Crystal record: MnNiAgGe (F-43m)

MnNiAgGe was modelled from MnCoAgGe (F-43m; itself made from MnPd2Ge by substitution) by replacing Co by Ni.

How was it computed?
The geometry is from PBEsol (Quantum ESPRESSO, 50 Ry cutoff) under symmetry constraints. Values from the machine-learned potential PET-OMat-S follow a separate relaxation.

Computing times, on virtual CPUs of a shared server
Method | k-points | One run
PBEsol (Quantum ESPRESSO) | 11×11×11 | 85 s on 4 CPUs
PET-OMat-S | n/a | under 1 s on 1 CPU
One run is the wall time to compute the 4-atom cell from scratch, at fixed geometry with those k-points, plus any analysis of its bands, orbitals and charges, which differs between methods.

A machine-learned potential finds that this structure, once disturbed, distorts and gains at least 81 meV per atom. The density of states is a broadened average over interpolated bands, and can be 20% or more from the value at the Fermi level itself. The formation energy's elemental references include antiferromagnetic fcc Mn. The Fermi velocity is from interpolated bands, which at times puts it 10 to 20% too low. The spins were started parallel, and another order may lie lower.

Where are the atoms?
{"space_group": "F-43m (No. 216)", "abc_angstrom": [6.052, 6.052, 6.052], "angles": [90, 90, 90], "sites": [["Mn", "4b", 0, 0, 0.5], ["Ni", "4d", 0.25, 0.25, 0.75], ["Ge", "4a", 0, 0, 0], ["Ag", "4c", 0.25, 0.25, 0.25]]}

What does the calculation predict?
Property | Method and value
Formation energy (eV/atom) | PBEsol gives 0.118, PET-OMat-S gives 0.098
Spin moment per atom (μB) | PBEsol gives 1.01
Volume per atom (Å³) | PBEsol gives 13.85, PET-OMat-S gives 14.52
Density of states at E_F (states/eV per atom) | PBEsol gives 0.46
Mean Fermi velocity (10⁵ m/s) | PBEsol gives 4.7

It has no band gap in PBEsol.

What is known of its stability?
At 0 K, PET-OMat-S finds it unstable against strain. In PBEsol it is unstable against its elements.